Relaxed structures: Hf3InP

A uniaxial stress strained Hf3InP along [010]. Positive strain is tensile. The atoms and the rest of the lattice relaxed, so that the only stress is the imposed one.

Hf3InP (Cmcm), +0.8% uniaxial strain along [010], relaxed in r2SCAN:
{"group": "Cmcm", "cell": {"a": 3.574, "b": 11.954, "c": 9.726}, "sites": [["Hf", "4c", 0, 0.0395, 0.75], ["Hf", "8f", 0, 0.3588, 0.55], ["In", "4c", 0, 0.2589, 0.25], ["P", "4a", 0, 0, 0]]}

Hf3InP (Cmcm), +0.8% uniaxial strain along [010], relaxed in PBEsol:
{"group": "Cmcm", "cell": {"a": 3.551, "b": 11.793, "c": 9.684}, "sites": [["Hf", "4c", 0, 0.0386, 0.75], ["Hf", "8f", 0, 0.3581, 0.5501], ["In", "4c", 0, 0.2589, 0.25], ["P", "4a", 0, 0, 0]]}

Hf3InP (Cmcm), +0.8% uniaxial strain along [010], relaxed in HSE06:
{"group": "Cmcm", "cell": {"a": 3.573, "b": 11.996, "c": 9.736}, "sites": [["Hf", "4c", 0, 0.0395, 0.75], ["Hf", "8f", 0, 0.3597, 0.5509], ["In", "4c", 0, 0.2591, 0.25], ["P", "4a", 0, 0, 0]]}

Hf3InP (Cmcm), +1.6% uniaxial strain along [010], relaxed in r2SCAN:
{"group": "Cmcm", "cell": {"a": 3.559, "b": 12.049, "c": 9.715}, "sites": [["Hf", "4c", 0, 0.0394, 0.75], ["Hf", "8f", 0, 0.3588, 0.5497], ["In", "4c", 0, 0.2594, 0.25], ["P", "4a", 0, 0, 0]]}

Hf3InP (Cmcm), +1.6% uniaxial strain along [010], relaxed in PBEsol:
{"group": "Cmcm", "cell": {"a": 3.534, "b": 11.886, "c": 9.677}, "sites": [["Hf", "4c", 0, 0.0383, 0.75], ["Hf", "8f", 0, 0.3581, 0.5496], ["In", "4c", 0, 0.2594, 0.25], ["P", "4a", 0, 0, 0]]}

Hf3InP (Cmcm), +1.6% uniaxial strain along [010], relaxed in HSE06:
{"group": "Cmcm", "cell": {"a": 3.558, "b": 12.092, "c": 9.725}, "sites": [["Hf", "4c", 0, 0.0393, 0.75], ["Hf", "8f", 0, 0.3597, 0.5507], ["In", "4c", 0, 0.2596, 0.25], ["P", "4a", 0, 0, 0]]}

Hf3InP (Cmcm), +2.4% uniaxial strain along [010], relaxed in r2SCAN:
{"group": "Cmcm", "cell": {"a": 3.545, "b": 12.144, "c": 9.703}, "sites": [["Hf", "4c", 0, 0.0393, 0.75], ["Hf", "8f", 0, 0.3588, 0.5495], ["In", "4c", 0, 0.2599, 0.25], ["P", "4a", 0, 0, 0]]}

Hf3InP (Cmcm), +2.4% uniaxial strain along [010], relaxed in PBEsol:
{"group": "Cmcm", "cell": {"a": 3.518, "b": 11.98, "c": 9.668}, "sites": [["Hf", "4c", 0, 0.0381, 0.75], ["Hf", "8f", 0, 0.3581, 0.5492], ["In", "4c", 0, 0.2599, 0.25], ["P", "4a", 0, 0, 0]]}

Hf3InP (Cmcm), +2.4% uniaxial strain along [010], relaxed in HSE06:
{"group": "Cmcm", "cell": {"a": 3.544, "b": 12.187, "c": 9.714}, "sites": [["Hf", "4c", 0, 0.0392, 0.75], ["Hf", "8f", 0, 0.3598, 0.5506], ["In", "4c", 0, 0.2602, 0.25], ["P", "4a", 0, 0, 0]]}

Hf3InP (Cmcm), +2.4% uniaxial strain along [010], other dimensions held, relaxed in r2SCAN:
{"group": "Cmcm", "cell": {"a": 3.59, "b": 12.144, "c": 9.735}, "sites": [["Hf", "4c", 0, 0.0402, 0.75], ["Hf", "8f", 0, 0.3596, 0.5499], ["In", "4c", 0, 0.2592, 0.25], ["P", "4a", 0, 0, 0]]}

Hf3InP (Cmcm), +2.4% uniaxial strain along [010], other dimensions held, relaxed in PBEsol:
{"group": "Cmcm", "cell": {"a": 3.571, "b": 11.98, "c": 9.689}, "sites": [["Hf", "4c", 0, 0.0396, 0.75], ["Hf", "8f", 0, 0.3591, 0.5497], ["In", "4c", 0, 0.259, 0.25], ["P", "4a", 0, 0, 0]]}

Hf3InP (Cmcm), +2.4% uniaxial strain along [010], other dimensions held, relaxed in HSE06:
{"group": "Cmcm", "cell": {"a": 3.587, "b": 12.187, "c": 9.748}, "sites": [["Hf", "4c", 0, 0.04, 0.75], ["Hf", "8f", 0, 0.3606, 0.5509], ["In", "4c", 0, 0.2595, 0.25], ["P", "4a", 0, 0, 0]]}
